Relaxed structures: MgAl2C2

In MgAl2C2, every Al atom was replaced by Sc, Sb or Lu. Each began in the structure of MgAl2C2, and the atoms and the lattice relaxed within its symmetry.

MgSc2C2 (P-3m1), relaxed in r2SCAN (VASP):
{"group": "P-3m1", "cell": {"a": 3.951, "c": 4.966}, "sites": [["C", "2d", "1/3", "2/3", 0.2318], ["Mg", "1a", 0, 0, 0], ["Sc", "2d", "1/3", "2/3", 0.7093]]}

MgSb2C2 (P-3m1), relaxed in PBEsol (VASP) (doubtful: it relaxed to a cell whose proportions differ from the given one's by over 8%):
{"group": "P-3m1", "cell": {"a": 3.308, "c": 8.76}, "sites": [["C", "2d", "1/3", "2/3", 0.1675], ["Mg", "1a", 0, 0, 0], ["Sb", "2d", "1/3", "2/3", 0.7002]]}

MgLu2C2 (P-3m1), unstable to distortion according to a learned potential, relaxed in r2SCAN (VASP):
{"group": "P-3m1", "cell": {"a": 4.116, "c": 5.153}, "sites": [["C", "2d", "1/3", "2/3", 0.2268], ["Lu", "2d", "1/3", "2/3", 0.716], ["Mg", "1a", 0, 0, 0]]}

MgLu2C2 (P-3m1), unstable to distortion according to a learned potential, relaxed in PBEsol (VASP):
{"group": "P-3m1", "cell": {"a": 4.099, "c": 5.075}, "sites": [["C", "2d", "1/3", "2/3", 0.2256], ["Lu", "2d", "1/3", "2/3", 0.7167], ["Mg", "1a", 0, 0, 0]]}
